Monoclinic In3Sn from first principles

In3Sn was built from Ga3Sn (Cm; itself made from Ga by substitution) by replacing Ga by In.

How was it computed?
PBEsol: plane-wave DFT (our DFT code), gave the structure
MACE-MPA-0: machine-learned potential, relaxed for itself
r2SCAN: meta-GGA DFT (our DFT code), relaxed for itself

Computing times, on virtual CPUs of a shared Intel Xeon (Granite Rapids) server
Method | k-points | One run
PBEsol (our DFT code) | 7×7×7 | 91 s on 1 CPU
r2SCAN (our DFT code) | 7×7×7 | 1.7 min on 1 CPU
MACE-MPA-0 | n/a | under 1 s on 1 CPU
One run is the wall time to compute the 4-atom cell from scratch, at fixed geometry with those k-points, plus any analysis of its bands, orbitals and charges, which differs between methods.

The density of states is a broadened average over interpolated bands, and can be 20% or more from the value at the Fermi level itself.

Where are the atoms?
data_In3Sn
_symmetry_space_group_name_H-M 'Cm'
_symmetry_Int_Tables_number 8
_cell_length_a 8.422
_cell_length_b 5.524
_cell_length_c 4.952
_cell_angle_alpha 90
_cell_angle_beta 90.33
_cell_angle_gamma 90
loop_
_atom_site_label
_atom_site_fract_x
_atom_site_fract_y
_atom_site_fract_z
In1 0.66 0 0.6103
In2 0.8444 0 0.1114
In3 0.1531 0 0.8868
Sn1 0.3425 0 0.3915

What does the calculation predict?
Property | Method and value
Formation energy (eV/atom) | PBEsol gives 0.076, MACE-MPA-0 gives 0.070, r2SCAN gives 0.030
Volume per atom (Å³) | PBEsol gives 28.80, MACE-MPA-0 gives 30.77, r2SCAN gives 29.49
Bulk modulus (GPa) | PBEsol gives 39, MACE-MPA-0 gives 31
Density of states at E_F (states/eV per atom) | PBEsol gives 0.35, r2SCAN gives 0.31

It has no band gap in PBEsol, and the states at the Fermi level are mainly In p and Sn p. Local-orbital BLYP in the program SIESTA disagrees on the volume per atom, giving 35.08 Å³. Local-orbital PBEsol in the program CP2K has no result, as it failed a test of convergence.

What has been measured?
A sample of this composition has been made, with a cell that fits I4/mmm (quoted by Zhou et al., 2023).

What is known of its stability?
At 0 K, PBEsol finds no imaginary vibration at the zone centre. In PBEsol it is unstable against its elements.